Relaxed structures: LaY2Sc2

Films of LaY2Sc2 were cut with (100) or (101) faces. Each has the bulk's composition, and bare surfaces. Indices refer to the conventional cell of the ordered crystal (P4/mbm). The in-plane lattice was held at the bulk's, and all atoms relaxed.

LaY2Sc2 (P4/mbm), relaxed in PBEsol:
{"group": "P4/mbm", "cell": {"a": 9.123, "c": 3.534}, "sites": [["La", "2a", 0, 0, 0], ["Sc", "4g", 0.1181, 0.3819, 0], ["Y", "4h", 0.1753, 0.6753, 0.5]]}

The (100) surface of LaY2Sc2 (P4/mbm), 9.1 Å film, relaxed in r2SCAN:
10
Lattice="9.2909 0 0 0 3.6468 0 0 0 20.7593" pbc="T T F"
Y 7.502 1.823 6.469
Sc 1.009 0 6.834
La 4.783 0 8.326
Sc 8.228 0 9.09
Y 1.705 1.823 9.571
Y 6.35 1.823 11.188
Sc 3.583 0 11.67
La 0.138 0 12.434
Sc 5.654 0 13.925
Y 2.857 1.823 14.29

The (100) surface of LaY2Sc2 (P4/mbm), 9.1 Å film, relaxed in PBEsol:
10
Lattice="9.1228 0 0 0 3.5336 0 0 0 20.7593" pbc="T T F"
Y 7.344 1.767 6.535
Sc 1.001 0 6.894
La 4.702 0 8.349
Sc 8.084 0 9.121
Y 1.676 1.767 9.593
Y 6.237 1.767 11.167
Sc 3.522 0 11.638
La 0.141 0 12.41
Sc 5.563 0 13.865
Y 2.783 1.767 14.224

The (101) surface of LaY2Sc2 (P4/mbm), 11.5 Å film, relaxed in r2SCAN:
35
Lattice="9.2909 0 0 0 9.9809 0 0 0 24.0403" pbc="T T F"
Y 7.804 2.702 6.594
Sc 3.556 7.531 6.783
La 0.083 8.924 7.065
Sc 5.719 9.715 7.428
Y 1.185 5.409 7.523
Y 6.54 6.537 7.904
Sc 1.12 2.041 8.359
La 4.663 3.207 8.535
Sc 8.175 4.071 9.342
Y 3.054 9.551 9.331
Y 7.631 0.958 9.588
Sc 3.56 6.331 9.843
La 0.054 7.426 10.406
Sc 5.801 8.37 10.636
Y 1.701 3.928 10.908
Y 6.192 5.216 11.476
Sc 1.064 0.727 11.573
La 4.645 1.735 12.02
Sc 8.227 2.744 12.467
Y 3.099 8.236 12.564
Y 7.589 9.524 13.132
Sc 3.49 5.082 13.405
La 9.237 6.025 13.634
Sc 5.731 7.12 14.197
Y 1.66 2.512 14.452
Y 6.237 3.901 14.709
Sc 1.116 9.38 14.698
La 4.628 0.263 15.506
Sc 8.171 1.429 15.681
Y 2.751 6.914 16.136
Y 8.106 8.043 16.517
Sc 3.572 3.737 16.612
La 9.208 4.527 16.975
Sc 5.735 5.92 17.257
Y 1.487 0.768 17.446

The (101) surface of LaY2Sc2 (P4/mbm), 11.5 Å film, relaxed in PBEsol:
35
Lattice="9.1228 0 0 0 9.7833 0 0 0 24.0403" pbc="T T F"
Y 7.626 2.6 6.716
Sc 3.482 7.382 6.898
La 0.052 8.758 7.188
Sc 5.62 9.52 7.533
Y 1.133 5.298 7.648
Y 6.432 6.375 8.015
Sc 1.112 1.987 8.428
La 4.583 3.12 8.633
Sc 8.023 3.953 9.421
Y 2.993 9.34 9.398
Y 7.481 0.919 9.683
Sc 3.503 6.19 9.886
La 0.031 7.25 10.418
Sc 5.697 8.191 10.67
Y 1.663 3.854 10.934
Y 6.093 5.097 11.505
Sc 1.04 0.706 11.569
La 4.561 1.701 12.02
Sc 8.083 2.696 12.471
Y 3.03 8.088 12.536
Y 7.46 9.331 13.106
Sc 3.426 4.994 13.37
La 9.092 5.935 13.622
Sc 5.62 6.995 14.154
Y 1.642 2.483 14.358
Y 6.13 3.845 14.642
Sc 1.1 9.232 14.619
La 4.539 0.282 15.408
Sc 8.011 1.415 15.612
Y 2.691 6.81 16.025
Y 7.99 7.887 16.392
Sc 3.503 3.665 16.507
La 9.071 4.427 16.852
Sc 5.641 5.803 17.143
Y 1.497 0.802 17.324
